Relaxed structures: GaAl2Sb3

In GaAl2Sb3, one Sb atom in 15 (next to 2 Al and 2 Ga) was replaced by Se or Sn. All runs used one cell of 30 atoms, in which the atoms and the lattice relaxed.

Se substituting for Sb (next to 2 Al and 2 Ga) in GaAl2Sb3 (Imm2), 1 in 15, relaxed in PBEsol (VASP):
30
Lattice="-6.528 6.5016 -3.0669 6.528 6.5016 3.0669 8.7091 0 -6.1447" pbc="T T T"
Ga 2.184 6.502 -9.192
Sb 4.37 6.502 -7.688
Al 4.383 4.321 -6.164
Al 4.383 8.682 -6.164
Al 8.673 4.325 -6.148
Al 8.673 8.678 -6.148
Sb 2.221 4.333 -4.597
Sb 6.518 4.325 -4.572
Sb 10.882 4.362 -4.649
Sb 10.882 8.641 -4.649
Sb 2.221 8.67 -4.597
Sb 6.518 8.679 -4.572
Al 2.179 2.168 -3.051
Ga -2.166 6.502 -3.066
Ga 2.175 6.502 -3.062
Ga 6.54 6.502 -3.054
Ga 10.86 6.502 -3.086
Al 2.179 10.835 -3.051
Al 6.544 2.139 -3.044
Al 6.544 10.865 -3.044
Sb 13.045 6.502 -1.561
Sb -0.025 2.133 -1.549
Sb 4.36 2.195 -1.523
Sb 0.003 6.502 -1.53
Se 4.353 6.502 -1.536
Sb 8.704 6.502 -1.526
Sb 4.36 10.809 -1.523
Sb -0.025 10.87 -1.549
Al 4.346 4.428 -0.05
Al 4.346 8.575 -0.05

Sn substituting for Sb (next to 2 Al and 2 Ga) in GaAl2Sb3 (Imm2), 1 in 15, relaxed in PBEsol (VASP):
30
Lattice="-6.5249 6.5056 -3.0967 6.5249 6.5056 3.0967 8.6835 0 -6.1587" pbc="T T T"
Sb 4.325 6.506 -7.73
Al 4.327 4.346 -6.151
Al 4.327 8.665 -6.151
Sb 10.862 4.344 -4.594
Sb 2.141 4.358 -4.62
Sb 6.516 4.369 -4.625
Sb 6.516 8.643 -4.625
Sb 2.141 8.653 -4.62
Sb 10.862 8.667 -4.594
Al 2.174 2.165 -3.092
Al 6.511 2.182 -3.089
Ga -2.181 6.506 -3.093
Ga 2.221 6.506 -3.057
Ga 10.875 6.506 -3.064
Al 2.174 10.846 -3.092
Al 6.511 10.829 -3.089
Ga 6.473 6.506 -3.043
Sb -0.004 6.506 -1.584
Sb 8.686 6.506 -1.565
Sb 0.002 2.169 -1.533
Sb 4.34 2.163 -1.529
Sn 4.334 6.506 -1.536
Sb 13.043 6.506 -1.539
Sb 0.002 10.843 -1.533
Sb 4.34 10.848 -1.529
Al 0.017 4.353 0.001
Al 4.356 4.355 0.011
Al 0.017 8.658 0.001
Al 4.356 8.656 0.011
Ga 6.528 6.506 3.086
